Relaxed structures: Sn2GeSSe5

In Sn2GeSSe5, every Sn atom was replaced by Si, Ti or Pb. Each began in the structure of Sn2GeSSe5, and the atoms and the lattice relaxed within its symmetry.

Si2GeSSe5 (P3m1), relaxed in rVV10 (our DFT code):
{"group": "P3m1", "cell": {"a": 3.561, "c": 18.224}, "sites": [["Ge", "1b", "1/3", "2/3", 0.3265], ["S", "1a", 0, 0, 0.2496], ["Se", "1a", 0, 0, 0.5878], ["Se", "1a", 0, 0, 0.9236], ["Se", "1c", "2/3", "1/3", 0.0826], ["Se", "1c", "2/3", "1/3", 0.4124], ["Se", "1c", "2/3", "1/3", 0.7469], ["Si", "1b", "1/3", "2/3", 0.0032], ["Si", "1b", "1/3", "2/3", 0.6674]]}

Si2GeSSe5 (P3m1), relaxed in LDA (VASP):
{"group": "P3m1", "cell": {"a": 3.462, "c": 17.796}, "sites": [["Ge", "1b", "1/3", "2/3", 0.3271], ["S", "1a", 0, 0, 0.2497], ["Se", "1a", 0, 0, 0.5865], ["Se", "1a", 0, 0, 0.9229], ["Se", "1c", "2/3", "1/3", 0.0834], ["Se", "1c", "2/3", "1/3", 0.4131], ["Se", "1c", "2/3", "1/3", 0.7471], ["Si", "1b", "1/3", "2/3", 0.0033], ["Si", "1b", "1/3", "2/3", 0.6669]]}

Ti2GeSSe5 (P3m1), relaxed in rVV10 (our DFT code) (doubtful: two programs disagree under rVV10):
{"group": "P3m1", "cell": {"a": 3.589, "c": 17.974}, "sites": [["Ge", "1b", "1/3", "2/3", 0.3271], ["S", "1a", 0, 0, 0.2492], ["Se", "1a", 0, 0, 0.5808], ["Se", "1a", 0, 0, 0.9173], ["Se", "1c", "2/3", "1/3", 0.0893], ["Se", "1c", "2/3", "1/3", 0.4131], ["Se", "1c", "2/3", "1/3", 0.7528], ["Ti", "1b", "1/3", "2/3", 0.0037], ["Ti", "1b", "1/3", "2/3", 0.6667]]}

Ti2GeSSe5 (P3m1), relaxed in LDA (VASP):
{"group": "P3m1", "cell": {"a": 3.466, "c": 17.209}, "sites": [["Ge", "1b", "1/3", "2/3", 0.3268], ["S", "1a", 0, 0, 0.2466], ["Se", "1a", 0, 0, 0.5787], ["Se", "1a", 0, 0, 0.9138], ["Se", "1c", "2/3", "1/3", 0.0916], ["Se", "1c", "2/3", "1/3", 0.4153], ["Se", "1c", "2/3", "1/3", 0.7566], ["Ti", "1b", "1/3", "2/3", 0.003], ["Ti", "1b", "1/3", "2/3", 0.6675]]}

Pb2GeSSe5 (P3m1), unstable to distortion according to a learned potential, relaxed in rVV10 (our DFT code):
{"group": "P3m1", "cell": {"a": 4.123, "c": 15.532}, "sites": [["Ge", "1b", "1/3", "2/3", 0.3273], ["Pb", "1b", "1/3", "2/3", 0.0131], ["Pb", "1b", "1/3", "2/3", 0.6579], ["S", "1a", 0, 0, 0.2452], ["Se", "1a", 0, 0, 0.5421], ["Se", "1a", 0, 0, 0.8997], ["Se", "1c", "2/3", "1/3", 0.1251], ["Se", "1c", "2/3", "1/3", 0.4196], ["Se", "1c", "2/3", "1/3", 0.77]]}

Pb2GeSSe5 (P3m1), unstable to distortion according to a learned potential, relaxed in LDA (VASP):
{"group": "P3m1", "cell": {"a": 3.962, "c": 15.084}, "sites": [["Ge", "1b", "1/3", "2/3", 0.3261], ["Pb", "1b", "1/3", "2/3", 0.0142], ["Pb", "1b", "1/3", "2/3", 0.6575], ["S", "1a", 0, 0, 0.2426], ["Se", "1a", 0, 0, 0.5411], ["Se", "1a", 0, 0, 0.8999], ["Se", "1c", "2/3", "1/3", 0.1289], ["Se", "1c", "2/3", "1/3", 0.4178], ["Se", "1c", "2/3", "1/3", 0.7719]]}

Pb2GeSSe5 (P3m1), held on the lattice of Sn2GeSSe5, relaxed in r2SCAN+rVV10 (our DFT code) (doubtful: two programs disagree under rVV10):
{"group": "P3m1", "cell": {"a": 3.727, "c": 18.424}, "sites": [["Ge", "1b", "1/3", "2/3", 0.3282], ["Pb", "1b", "1/3", "2/3", 0.0071], ["Pb", "1b", "1/3", "2/3", 0.6626], ["S", "1a", 0, 0, 0.2565], ["Se", "1a", 0, 0, 0.5681], ["Se", "1a", 0, 0, 0.9116], ["Se", "1c", "2/3", "1/3", 0.1013], ["Se", "1c", "2/3", "1/3", 0.4067], ["Se", "1c", "2/3", "1/3", 0.7578]]}

Pb2GeSSe5 (P3m1), held on the lattice of Sn2GeSSe5, relaxed in rVV10 (our DFT code) (doubtful: two programs disagree under rVV10):
{"group": "P3m1", "cell": {"a": 3.846, "c": 17.687}, "sites": [["Ge", "1b", "1/3", "2/3", 0.3278], ["Pb", "1b", "1/3", "2/3", 0.0106], ["Pb", "1b", "1/3", "2/3", 0.6593], ["S", "1a", 0, 0, 0.2505], ["Se", "1a", 0, 0, 0.5572], ["Se", "1a", 0, 0, 0.8917], ["Se", "1c", "2/3", "1/3", 0.1117], ["Se", "1c", "2/3", "1/3", 0.4129], ["Se", "1c", "2/3", "1/3", 0.7782]]}

Pb2GeSSe5 (P3m1), held on the lattice of Sn2GeSSe5, relaxed in LDA (VASP):
{"group": "P3m1", "cell": {"a": 3.72, "c": 17.203}, "sites": [["Ge", "1b", "1/3", "2/3", 0.3275], ["Pb", "1b", "1/3", "2/3", 0.0096], ["Pb", "1b", "1/3", "2/3", 0.6606], ["S", "1a", 0, 0, 0.2493], ["Se", "1a", 0, 0, 0.5562], ["Se", "1a", 0, 0, 0.8927], ["Se", "1c", "2/3", "1/3", 0.1133], ["Se", "1c", "2/3", "1/3", 0.4134], ["Se", "1c", "2/3", "1/3", 0.7775]]}
